Relaxed structures: Ta2O5

In Ta2O5 at 7.5 GPa, every Ta atom was replaced by V or Nb. Each began in the structure of Ta2O5, and the atoms and the lattice relaxed at 7.5 GPa within its symmetry.

V2O5 (I4/mmm), at 7.5 GPa, relaxed in PBEsol (VASP):
{"group": "I4/mmm", "cell": {"a": 4.903, "c": 8.417}, "sites": [["O", "2a", 0, 0, 0], ["O", "8f", 0.25, 0.25, 0.25], ["V", "4e", 0, 0, 0.2034]]}

Nb2O5 (I4/mmm), at 7.5 GPa, relaxed in PBEsol (VASP):
{"group": "I4/mmm", "cell": {"a": 5.19, "c": 9.268}, "sites": [["Nb", "4e", 0, 0, 0.1991], ["O", "2a", 0, 0, 0], ["O", "8f", 0.25, 0.25, 0.25]]}
